Relaxed structures: Sr

One point defect at a time was put into pure Sr: Sr vacancy; H interstitial; O interstitial. The perfect cell has 32 atoms. Its lattice was held, and the atoms relaxed.

Sr (Im-3m), relaxed in PBEsol (GPAW):
{"group": "Im-3m", "cell": {"a": 4.689}, "sites": [["Sr", "2a", 0, 0, 0]]}

A neutral Sr vacancy in Sr (Im-3m), 32-atom cell, relaxed in r2SCAN (VASP):
{"group": "Fm-3m", "cell": {"a": 19.264}, "sites": [["Sr", "4b", 0, 0, 0.5], ["Sr", "8c", 0.25, 0.25, 0.25], ["Sr", "24d", 0, 0.25, 0.25], ["Sr", "24e", 0, 0, 0.2589], ["Sr", "32f", 0.1197, 0.1197, 0.1197], ["Sr", "32f", 0.126, 0.126, 0.374]]}

A neutral Sr vacancy in Sr (Im-3m), 32-atom cell, relaxed in PBEsol (GPAW):
{"group": "Fm-3m", "cell": {"a": 18.754}, "sites": [["Sr", "4b", 0, 0, 0.5], ["Sr", "8c", 0.25, 0.25, 0.25], ["Sr", "24d", 0, 0.25, 0.25], ["Sr", "24e", 0, 0, 0.2577], ["Sr", "32f", 0.1197, 0.1197, 0.1197], ["Sr", "32f", 0.1257, 0.1257, 0.3743]]}

A neutral H interstitial in Sr (Im-3m), 32-atom cell, relaxed in r2SCAN (VASP):
{"group": "I-42m", "cell": {"a": 13.622, "c": 19.264}, "sites": [["H", "2a", 0, 0, 0], ["Sr", "8i", 0.1136, 0.1136, 0.9367], ["Sr", "8i", 0.122, 0.122, 0.4346], ["Sr", "8i", 0.1266, 0.1266, 0.6905], ["Sr", "8i", 0.1319, 0.1319, 0.1944], ["Sr", "16j", 0.1184, 0.375, 0.8173], ["Sr", "16j", 0.129, 0.3709, 0.5588]]}

A neutral H interstitial in Sr (Im-3m), 32-atom cell, relaxed in PBEsol (GPAW):
{"group": "I-42m", "cell": {"a": 13.261, "c": 18.754}, "sites": [["H", "2a", 0, 0, 0], ["Sr", "8i", 0.1157, 0.1157, 0.9374], ["Sr", "8i", 0.1229, 0.1229, 0.4355], ["Sr", "8i", 0.1262, 0.1262, 0.6892], ["Sr", "8i", 0.1301, 0.1301, 0.193], ["Sr", "16j", 0.1201, 0.3747, 0.816], ["Sr", "16j", 0.1279, 0.3721, 0.0599]]}

A neutral O interstitial in Sr (Im-3m), 32-atom cell, relaxed in r2SCAN (VASP):
{"group": "I-42m", "cell": {"a": 13.622, "c": 19.264}, "sites": [["O", "2a", 0, 0, 0], ["Sr", "8i", 0.1071, 0.1071, 0.9382], ["Sr", "8i", 0.1213, 0.1213, 0.4342], ["Sr", "8i", 0.1259, 0.1259, 0.6907], ["Sr", "8i", 0.1342, 0.1342, 0.197], ["Sr", "16j", 0.1164, 0.3733, 0.8182], ["Sr", "16j", 0.1281, 0.3694, 0.5586]]}

A neutral O interstitial in Sr (Im-3m), 32-atom cell, relaxed in PBEsol (GPAW):
{"group": "I-42m", "cell": {"a": 13.261, "c": 18.754}, "sites": [["O", "2a", 0, 0, 0], ["Sr", "8i", 0.1098, 0.1098, 0.9384], ["Sr", "8i", 0.1224, 0.1224, 0.435], ["Sr", "8i", 0.1255, 0.1255, 0.6898], ["Sr", "8i", 0.1327, 0.1327, 0.1952], ["Sr", "16j", 0.118, 0.3734, 0.8169], ["Sr", "16j", 0.1271, 0.3705, 0.5595]]}
